Relaxed structures: MnIr2Ga4

In MnIr2Ga4, a fraction x of the Mn atoms was replaced by Fe. Every composition used one cell of 14 atoms with 2 of these sites, and the atoms and the lattice relaxed.

MnIr2Ga4 (C2/m), spin-polarized, relaxed in PBEsol:
{"group": "C2/m", "cell": {"a": 7.317, "b": 4.219, "c": 7.164, "beta": 109.87}, "sites": [["Ga", "4i", 0.1134, 0.5, 0.8404], ["Ga", "4i", 0.1315, 0, 0.3951], ["Ir", "4i", 0.2428, 0.5, 0.2289], ["Mn", "2a", 0, 0, 0]]}

MnIr2Ga4 (C2/m), spin-polarized, relaxed in r2SCAN:
{"group": "C2/m", "cell": {"a": 7.356, "b": 4.248, "c": 7.204, "beta": 109.79}, "sites": [["Ga", "4i", 0.1119, 0.5, 0.8356], ["Ga", "4i", 0.1322, 0, 0.3971], ["Ir", "4i", 0.2431, 0.5, 0.2292], ["Mn", "2a", 0, 0, 0]]}

MnIr2Ga4 (C2/m), spin-polarized, relaxed in HSE06:
{"group": "C2/m", "cell": {"a": 7.387, "b": 4.27, "c": 7.219, "beta": 109.83}, "sites": [["Ga", "4i", 0.1102, 0.5, 0.8302], ["Ga", "4i", 0.1329, 0, 0.3989], ["Ir", "4i", 0.2429, 0.5, 0.2287], ["Mn", "2a", 0, 0, 0]]}

MnFeIr4Ga8 (C2/m), spin-polarized, relaxed in r2SCAN:
{"group": "C2/m", "cell": {"a": 13.701, "b": 4.268, "c": 7.323, "beta": 101.09}, "sites": [["Fe", "2a", 0, 0, 0], ["Ga", "4i", 0.0788, 0.5, 0.186], ["Ga", "4i", 0.0841, 0, 0.693], ["Ga", "4i", 0.195, 0, 0.0625], ["Ga", "4i", 0.1991, 0.5, 0.5625], ["Ir", "4i", 0.1125, 0, 0.3659], ["Ir", "4i", 0.1168, 0.5, 0.8658], ["Mn", "2d", 0, 0.5, 0.5]]}

MnFeIr4Ga8 (C2/m), spin-polarized, relaxed in HSE06:
{"group": "C2/m", "cell": {"a": 13.755, "b": 4.295, "c": 7.337, "beta": 101.26}, "sites": [["Fe", "2a", 0, 0, 0], ["Ga", "4i", 0.0815, 0.5, 0.1869], ["Ga", "4i", 0.0866, 0, 0.6933], ["Ga", "4i", 0.1964, 0, 0.0621], ["Ga", "4i", 0.2001, 0.5, 0.5627], ["Ir", "4i", 0.1119, 0, 0.3639], ["Ir", "4i", 0.1166, 0.5, 0.8655], ["Mn", "2d", 0, 0.5, 0.5]]}

FeIr2Ga4 (C2/m), spin-polarized, relaxed in PBEsol:
{"group": "C2/m", "cell": {"a": 7.292, "b": 4.199, "c": 7.105, "beta": 110.06}, "sites": [["Fe", "2a", 0, 0, 0], ["Ga", "4i", 0.1156, 0.5, 0.8469], ["Ga", "4i", 0.1294, 0, 0.3892], ["Ir", "4i", 0.2437, 0.5, 0.2319]]}
